Relaxed structures: Li3PSe4

Biaxial strain was applied to Li3PSe4 in the (010) plane. Positive strain is tensile. The atoms and the rest of the lattice relaxed, so that the only stress is the imposed one.

Li3PSe4 (Pmn21), relaxed in HSE06:
{"group": "Pmn2_1", "cell": {"a": 8.186, "b": 6.926, "c": 6.545}, "sites": [["Li", "2a", 0, 0.8565, 0.994], ["Li", "4b", 0.242, 0.688, 0.5079], ["P", "2a", 0, 0.1839, 0.506], ["Se", "2a", 0, 0.1948, 0.8437], ["Se", "2a", 0, 0.8845, 0.3918], ["Se", "4b", 0.2215, 0.3329, 0.3956]]}

Li3PSe4 (Pmn21), -0.8% biaxial strain in the (010) plane, relaxed in HSE06:
{"group": "Pmn2_1", "cell": {"a": 8.121, "b": 6.981, "c": 6.492}, "sites": [["Li", "2a", 0, 0.8573, 0.9918], ["Li", "4b", 0.2404, 0.6872, 0.5071], ["P", "2a", 0, 0.1846, 0.5066], ["Se", "2a", 0, 0.1936, 0.8466], ["Se", "2a", 0, 0.8881, 0.3904], ["Se", "4b", 0.2229, 0.3338, 0.3965]]}

Li3PSe4 (Pmn21), -0.8% biaxial strain in the (010) plane, relaxed in PBEsol:
{"group": "Pmn2_1", "cell": {"a": 8.061, "b": 6.921, "c": 6.439}, "sites": [["Li", "2a", 0, 0.855, 0.9863], ["Li", "4b", 0.238, 0.6916, 0.5097], ["P", "2a", 0, 0.1883, 0.5066], ["Se", "2a", 0, 0.1965, 0.8509], ["Se", "2a", 0, 0.8897, 0.3854], ["Se", "4b", 0.2252, 0.3404, 0.397]]}

Li3PSe4 (Pmn21), -0.8% biaxial strain in the (010) plane, relaxed in r2SCAN:
{"group": "Pmn2_1", "cell": {"a": 8.121, "b": 6.976, "c": 6.497}, "sites": [["Li", "2a", 0, 0.8557, 0.9915], ["Li", "4b", 0.2403, 0.6871, 0.5074], ["P", "2a", 0, 0.1846, 0.5067], ["Se", "2a", 0, 0.1936, 0.8473], ["Se", "2a", 0, 0.8874, 0.3901], ["Se", "4b", 0.2232, 0.3346, 0.3961]]}

Li3PSe4 (Pmn21), -1.6% biaxial strain in the (010) plane, relaxed in HSE06:
{"group": "Pmn2_1", "cell": {"a": 8.055, "b": 7.037, "c": 6.44}, "sites": [["Li", "2a", 0, 0.8583, 0.9895], ["Li", "4b", 0.2388, 0.6864, 0.5062], ["P", "2a", 0, 0.1853, 0.5072], ["Se", "2a", 0, 0.1925, 0.8496], ["Se", "2a", 0, 0.8917, 0.389], ["Se", "4b", 0.2244, 0.3346, 0.3975]]}

Li3PSe4 (Pmn21), -1.6% biaxial strain in the (010) plane, relaxed in PBEsol:
{"group": "Pmn2_1", "cell": {"a": 7.996, "b": 6.986, "c": 6.387}, "sites": [["Li", "2a", 0, 0.8566, 0.9838], ["Li", "4b", 0.2358, 0.6901, 0.5083], ["P", "2a", 0, 0.189, 0.5076], ["Se", "2a", 0, 0.1955, 0.8543], ["Se", "2a", 0, 0.8939, 0.384], ["Se", "4b", 0.2268, 0.3408, 0.3982]]}

Li3PSe4 (Pmn21), -1.6% biaxial strain in the (010) plane, relaxed in r2SCAN:
{"group": "Pmn2_1", "cell": {"a": 8.056, "b": 7.034, "c": 6.444}, "sites": [["Li", "2a", 0, 0.8569, 0.9892], ["Li", "4b", 0.2385, 0.6862, 0.5064], ["P", "2a", 0, 0.1854, 0.5073], ["Se", "2a", 0, 0.1925, 0.8503], ["Se", "2a", 0, 0.8912, 0.3886], ["Se", "4b", 0.2246, 0.3354, 0.3972]]}

Li3PSe4 (Pmn21), -2.4% biaxial strain in the (010) plane, relaxed in HSE06:
{"group": "Pmn2_1", "cell": {"a": 7.99, "b": 7.095, "c": 6.388}, "sites": [["Li", "2a", 0, 0.8595, 0.9871], ["Li", "4b", 0.237, 0.6855, 0.5051], ["P", "2a", 0, 0.1861, 0.5078], ["Se", "2a", 0, 0.1916, 0.8526], ["Se", "2a", 0, 0.8954, 0.3877], ["Se", "4b", 0.2259, 0.3355, 0.3986]]}

Li3PSe4 (Pmn21), -2.4% biaxial strain in the (010) plane, relaxed in PBEsol:
{"group": "Pmn2_1", "cell": {"a": 7.931, "b": 7.053, "c": 6.335}, "sites": [["Li", "2a", 0, 0.8584, 0.981], ["Li", "4b", 0.2336, 0.6888, 0.5069], ["P", "2a", 0, 0.1899, 0.5085], ["Se", "2a", 0, 0.1946, 0.8577], ["Se", "2a", 0, 0.898, 0.3827], ["Se", "4b", 0.2284, 0.3414, 0.3995]]}

Li3PSe4 (Pmn21), -2.4% biaxial strain in the (010) plane, relaxed in r2SCAN:
{"group": "Pmn2_1", "cell": {"a": 7.99, "b": 7.094, "c": 6.392}, "sites": [["Li", "2a", 0, 0.8583, 0.9868], ["Li", "4b", 0.2366, 0.6852, 0.5052], ["P", "2a", 0, 0.1862, 0.508], ["Se", "2a", 0, 0.1916, 0.8534], ["Se", "2a", 0, 0.895, 0.3874], ["Se", "4b", 0.2262, 0.3362, 0.3983]]}

Li3PSe4 (Pmn21), -2.4% biaxial strain in the (010) plane, other dimensions held, relaxed in HSE06:
{"group": "Pmn2_1", "cell": {"a": 7.99, "b": 6.926, "c": 6.388}, "sites": [["Li", "2a", 0, 0.8551, 0.9884], ["Li", "4b", 0.2386, 0.6874, 0.5075], ["P", "2a", 0, 0.1854, 0.5071], ["Se", "2a", 0, 0.1927, 0.8515], ["Se", "2a", 0, 0.8885, 0.3869], ["Se", "4b", 0.2256, 0.3367, 0.3968]]}

Li3PSe4 (Pmn21), -2.4% biaxial strain in the (010) plane, other dimensions held, relaxed in PBEsol:
{"group": "Pmn2_1", "cell": {"a": 7.931, "b": 6.856, "c": 6.335}, "sites": [["Li", "2a", 0, 0.8527, 0.9814], ["Li", "4b", 0.2356, 0.6937, 0.5111], ["P", "2a", 0, 0.1903, 0.5071], ["Se", "2a", 0, 0.196, 0.8559], ["Se", "2a", 0, 0.8913, 0.3805], ["Se", "4b", 0.2281, 0.3448, 0.3978]]}

Li3PSe4 (Pmn21), -2.4% biaxial strain in the (010) plane, other dimensions held, relaxed in r2SCAN:
{"group": "Pmn2_1", "cell": {"a": 7.99, "b": 6.92, "c": 6.392}, "sites": [["Li", "2a", 0, 0.8536, 0.9883], ["Li", "4b", 0.2386, 0.6874, 0.5078], ["P", "2a", 0, 0.1854, 0.5072], ["Se", "2a", 0, 0.1924, 0.8521], ["Se", "2a", 0, 0.8877, 0.3866], ["Se", "4b", 0.2259, 0.3374, 0.3964]]}
